Crystal record: Pd2PSb2Cl (P21)

Pd2PSb2Cl was built from Pd2PSb2Br (P21; itself made from PdSbSe by substitution) by replacing Br by Cl.

Method
r2SCAN: meta-GGA DFT (VASP), gave the structure
PBEsol: plane-wave DFT (VASP), relaxed for itself
PET-OMat-S: machine-learned potential, relaxed for itself

Computing times, on virtual CPUs of a shared Intel Xeon server
Method | k-points | One run
r2SCAN (VASP) | 6×6×6 | not given
r2SCAN (GPAW) | 6×6×6 | 19 min on 8 CPUs
PBEsol (VASP) | 6×6×6 | not given
PET-OMat-S | n/a | under 1 s on 1 CPU
One run is the wall time to compute the 12-atom cell from scratch, at fixed geometry with those k-points, plus any analysis of its bands, orbitals and charges, which differs between methods.

The formation energy's elemental references include orthorhombic P. The density of states is a broadened average over interpolated bands, and can be 20% or more from the value at the Fermi level itself.

Structure
The crystal is monoclinic (P21). Its primitive cell in POSCAR format:
Pd2PSb2Cl
1.0
6.3278 0 -0.4047
0 6.2629 0
-0.3991 0 6.3114
P Cl Pd Sb
2 2 4 4
Direct
0.1343 0.6378 0.6005
0.8657 0.1378 0.3995
0.3818 0.3502 0.0874
0.6182 0.8502 0.9126
0.7619 0.2458 0.0176
0.2259 0.274 0.5023
0.2381 0.7458 0.9824
0.7741 0.774 0.4977
0.9143 0.6109 0.1601
0.3611 0.8812 0.3937
0.0857 0.1109 0.8399
0.6389 0.3812 0.6063

Properties
Property | Method and value
Formation energy (eV/atom) | r2SCAN gives −0.384, PBEsol gives −0.383, PET-OMat-S gives −0.366
Volume per atom (Å³) | r2SCAN gives 20.76, PBEsol gives 19.99, PET-OMat-S gives 21.06
Bulk modulus (GPa) | PET-OMat-S gives 75
Density of states within 0.4 eV of E_F (states/eV per atom) | r2SCAN gives 0.27, PBEsol gives 0.29

It has no band gap in r2SCAN. Local-orbital vdW-DF in the program SIESTA disagrees on the volume per atom, giving 22.81 Å³.

Stability
At 0 K, PET-OMat-S finds no imaginary vibration at the zone centre.